Relaxed structures: La8Bi3Te4Se

In La8Bi3Te4Se, one Bi atom in 6 was replaced by Mo, Sb or W. All runs used one cell of 32 atoms, in which the atoms and the lattice relaxed.

Mo substituting for Bi in La8Bi3Te4Se (R-3m), 1 in 6, relaxed in r2SCAN:
32
Lattice="-9.1622 0 0 -4.5811 -7.9588 0.007 4.5811 -2.6661 15.0417" pbc="T T T"
Te -6.872 -3.978 0.006
Te -2.291 -3.978 0.006
Te -9.162 -7.961 0.094
La -4.581 -5.246 1.933
La -9.162 -5.165 2.016
La -6.952 -1.417 2.036
La -2.21 -1.417 2.036
Se -4.581 -2.628 3.715
Bi -6.864 -6.637 3.758
Bi -2.299 -6.637 3.758
Mo 0 -2.668 4.219
La -7.197 -3.766 5.339
La -1.965 -3.766 5.339
La -4.581 -8.377 5.371
La -9.162 -8.021 5.561
Te -4.581 -5.314 7.344
Te -11.434 -9.283 7.543
Te -6.891 -9.283 7.543
Te -9.162 -5.34 7.554
La -6.776 -6.655 9.444
La -2.386 -6.655 9.444
La -4.581 -2.711 9.386
La 0 -2.586 9.478
Bi -9.162 -7.971 11.251
Se -4.581 -7.966 11.271
Bi -6.87 -3.989 11.284
Bi -2.292 -3.989 11.284
La -6.794 -9.256 13.102
La -2.368 -9.256 13.102
La -4.581 -5.404 13.105
La 0 -5.313 13.157
Te -9.162 -10.621 15.033

Mo substituting for Bi in La8Bi3Te4Se (R-3m), 1 in 6, relaxed in PBEsol:
32
Lattice="-9.0157 0 0 -4.5078 -7.8421 0.0099 4.5078 -2.6327 14.7744" pbc="T T T"
Te -6.764 -3.919 0.008
Te -2.252 -3.919 0.008
Te -9.016 -7.845 0.121
La -4.508 -5.159 1.885
La -9.016 -5.084 1.975
La -6.844 -1.406 2.001
La -2.171 -1.406 2.001
Bi -6.75 -6.539 3.698
Bi -2.266 -6.539 3.698
Se -4.508 -2.597 3.662
Mo 0 -2.626 4.13
La -4.508 -8.241 5.297
La -7.046 -3.721 5.265
La -1.969 -3.721 5.265
La -9.016 -7.912 5.482
Te -4.508 -5.239 7.171
Te -11.253 -9.151 7.406
Te -6.779 -9.151 7.406
Te -9.016 -5.258 7.416
La -4.508 -2.679 9.198
La -6.655 -6.565 9.262
La -2.36 -6.565 9.262
La 0 -2.54 9.295
Bi -9.016 -7.858 11.049
Se -4.508 -7.853 11.073
Bi -6.761 -3.935 11.082
Bi -2.255 -3.935 11.082
La -6.674 -9.122 12.885
La -2.342 -9.122 12.885
La -4.508 -5.339 12.881
La 0 -5.237 12.945
Te -9.016 -10.47 14.766

Mo substituting for Bi in La8Bi3Te4Se (R-3m), 1 in 6, relaxed in HSE06:
32
Lattice="-9.1128 0 0 -4.5564 -7.9157 0.0062 4.5564 -2.6502 14.9799" pbc="T T T"
Te -6.836 -3.955 0.006
Te -2.277 -3.955 0.006
Te -9.113 -7.919 0.095
La -4.556 -5.215 1.925
La -9.113 -5.14 2.009
La -6.917 -1.409 2.03
La -2.195 -1.409 2.03
Bi -6.822 -6.598 3.747
Bi -2.29 -6.598 3.747
Se -4.556 -2.615 3.698
Mo 0 -2.654 4.223
La -4.556 -8.339 5.349
La -7.163 -3.744 5.321
La -1.95 -3.744 5.321
La -9.113 -7.983 5.525
Te -4.556 -5.283 7.299
Te -11.373 -9.233 7.51
Te -6.853 -9.233 7.51
Te -9.113 -5.31 7.523
La -4.556 -2.696 9.349
La -6.736 -6.618 9.408
La -2.377 -6.618 9.408
La 0 -2.568 9.441
Bi -9.113 -7.927 11.201
Se -4.556 -7.921 11.221
Bi -2.28 -3.966 11.238
Bi 2.28 -3.966 11.238
La -6.753 -9.2 13.04
La -2.36 -9.2 13.04
La -4.556 -5.379 13.047
La 0 -5.284 13.1
Te -9.113 -10.561 14.966

Sb substituting for Bi in La8Bi3Te4Se (R-3m), 1 in 6, relaxed in r2SCAN:
{"group": "C2/m", "cell": {"a": 15.953, "b": 9.199, "c": 15.942, "beta": 109.44}, "sites": [["Bi", "2d", 0, 0.5, 0.5], ["Bi", "4e", 0.25, 0.25, 0], ["Bi", "4f", 0.25, 0.25, 0.5], ["La", "4i", 0.1209, 0, 0.379], ["La", "4i", 0.1211, 0.5, 0.8792], ["La", "4i", 0.1235, 0, 0.8767], ["La", "4i", 0.1251, 0.5, 0.3749], ["La", "8j", 0.1195, 0.2545, 0.1193], ["La", "8j", 0.121, 0.2418, 0.6211], ["Sb", "2a", 0, 0, 0], ["Se", "2b", 0, 0.5, 0], ["Se", "2c", 0, 0, 0.5], ["Te", "4i", 0.2493, 0.5, 0.2483], ["Te", "4i", 0.2499, 0.5, 0.75], ["Te", "8j", 0, 0.2501, 0.7501]]}

Sb substituting for Bi in La8Bi3Te4Se (R-3m), 1 in 6, relaxed in PBEsol:
{"group": "C2/m", "cell": {"a": 15.72, "b": 9.064, "c": 15.668, "beta": 109.49}, "sites": [["Bi", "2d", 0, 0.5, 0.5], ["Bi", "4e", 0.25, 0.25, 0], ["Bi", "4f", 0.25, 0.25, 0.5], ["La", "4i", 0.1202, 0, 0.3783], ["La", "4i", 0.1203, 0.5, 0.8785], ["La", "4i", 0.1231, 0, 0.8757], ["La", "4i", 0.1248, 0.5, 0.3738], ["La", "8j", 0.1195, 0.2553, 0.12], ["La", "8j", 0.1211, 0.2409, 0.6219], ["Sb", "2a", 0, 0, 0], ["Se", "2b", 0, 0.5, 0], ["Se", "2c", 0, 0, 0.5], ["Te", "4i", 0.2493, 0.5, 0.248], ["Te", "4i", 0.2499, 0.5, 0.75], ["Te", "8j", 0, 0.2501, 0.7501]]}

Sb substituting for Bi in La8Bi3Te4Se (R-3m), 1 in 6, relaxed in HSE06:
{"group": "C2/m", "cell": {"a": 15.878, "b": 9.154, "c": 15.851, "beta": 109.45}, "sites": [["Bi", "2d", 0, 0.5, 0.5], ["Bi", "4e", 0.25, 0.25, 0], ["Bi", "4f", 0.25, 0.25, 0.5], ["La", "4i", 0.1204, 0, 0.3793], ["La", "4i", 0.1207, 0.5, 0.8795], ["La", "4i", 0.1234, 0, 0.8767], ["La", "4i", 0.1252, 0.5, 0.375], ["La", "8j", 0.1191, 0.255, 0.119], ["La", "8j", 0.1206, 0.241, 0.6208], ["Sb", "2a", 0, 0, 0], ["Se", "2b", 0, 0.5, 0], ["Se", "2c", 0, 0, 0.5], ["Te", "4i", 0.2493, 0.5, 0.2482], ["Te", "4i", 0.2499, 0.5, 0.75], ["Te", "8j", 0, 0.2502, 0.7501]]}

W substituting for Bi in La8Bi3Te4Se (R-3m), 1 in 6, relaxed in r2SCAN:
32
Lattice="-9.174 0 0 -4.587 -7.9784 0.0083 4.587 -2.675 15.0003" pbc="T T T"
Te -6.882 -3.992 0.005
Te -2.304 -3.992 0.005
Te -9.18 -7.983 0.119
La -4.593 -5.274 1.919
La -9.18 -5.111 2.058
La -7.017 -1.454 2.071
La -2.169 -1.454 2.071
Bi -11.476 -6.658 3.738
Bi -6.884 -6.658 3.738
Se -4.593 -2.643 3.71
W -0.006 -2.685 4.118
La -7.148 -3.808 5.336
La -2.038 -3.808 5.336
La -4.593 -8.323 5.378
La -9.18 -8.035 5.557
Te -4.593 -5.329 7.346
Te -11.454 -9.308 7.52
Te -6.906 -9.308 7.52
Te -0.006 -5.354 7.53
La -6.801 -6.679 9.424
La -2.385 -6.679 9.424
La -4.593 -2.709 9.367
La -0.006 -2.597 9.446
Bi -9.18 -7.994 11.239
Se -4.593 -7.992 11.245
Bi -2.3 -4.002 11.253
Bi 2.288 -4.002 11.253
La -6.807 -9.29 13.078
La -2.379 -9.29 13.078
La -4.593 -5.418 13.072
La -0.006 -5.32 13.127
Te 4.581 -2.675 14.986

W substituting for Bi in La8Bi3Te4Se (R-3m), 1 in 6, relaxed in PBEsol:
32
Lattice="-9.0287 0 0 -4.5143 -7.8612 0.0113 4.5143 -2.6418 14.7265" pbc="T T T"
Te -6.776 -3.931 0.008
Te -2.265 -3.931 0.008
Te -9.035 -7.867 0.15
La -4.52 -5.184 1.873
La -9.035 -5.037 2.009
La -6.901 -1.437 2.028
La -2.14 -1.437 2.028
Bi -6.773 -6.56 3.675
Bi -2.267 -6.56 3.675
Se -4.52 -2.609 3.651
W -0.006 -2.645 4.039
La -4.52 -8.189 5.3
La -6.997 -3.764 5.261
La -2.044 -3.764 5.261
La -9.035 -7.928 5.475
Te -4.52 -5.254 7.177
Te -11.277 -9.177 7.379
Te -6.793 -9.177 7.379
Te -0.006 -5.271 7.387
La -6.682 -6.59 9.239
La -2.359 -6.59 9.239
La -4.52 -2.674 9.174
La -0.006 -2.55 9.26
Bi -9.035 -7.882 11.035
Se -4.52 -7.879 11.042
Bi -2.264 -3.947 11.046
Bi 2.252 -3.947 11.046
La -4.52 -5.356 12.84
La -6.686 -9.154 12.854
La -2.355 -9.154 12.854
La -0.006 -5.244 12.908
Te -4.52 -2.643 14.711

W substituting for Bi in La8Bi3Te4Se (R-3m), 1 in 6, relaxed in HSE06:
32
Lattice="-9.1294 0 0 -4.5647 -7.9432 0.009 4.5647 -2.6647 14.928" pbc="T T T"
Te -6.848 -3.973 0.004
Te -2.293 -3.973 0.004
Te -9.135 -7.947 0.124
La -4.571 -5.254 1.906
La -9.135 -5.085 2.052
La -6.989 -1.45 2.064
La -2.152 -1.45 2.064
Bi -6.849 -6.628 3.721
Bi -2.293 -6.628 3.721
Se -4.571 -2.634 3.691
W -0.006 -2.677 4.113
La -7.109 -3.796 5.314
La -2.032 -3.796 5.314
La -4.571 -8.274 5.36
La -9.135 -8 5.528
Te -4.571 -5.306 7.3
Te -11.398 -9.269 7.482
Te -6.873 -9.269 7.482
Te -0.006 -5.331 7.494
La -4.571 -2.697 9.323
La -6.766 -6.652 9.381
La -2.375 -6.652 9.381
La -0.006 -2.582 9.404
Bi -9.135 -7.959 11.184
Se -4.571 -7.958 11.189
Bi -2.289 -3.985 11.199
Bi 2.277 -3.985 11.199
La -6.77 -9.247 13.012
La -2.371 -9.247 13.012
La -4.571 -5.401 13.004
La -0.006 -5.296 13.063
Te -4.571 -2.665 14.908
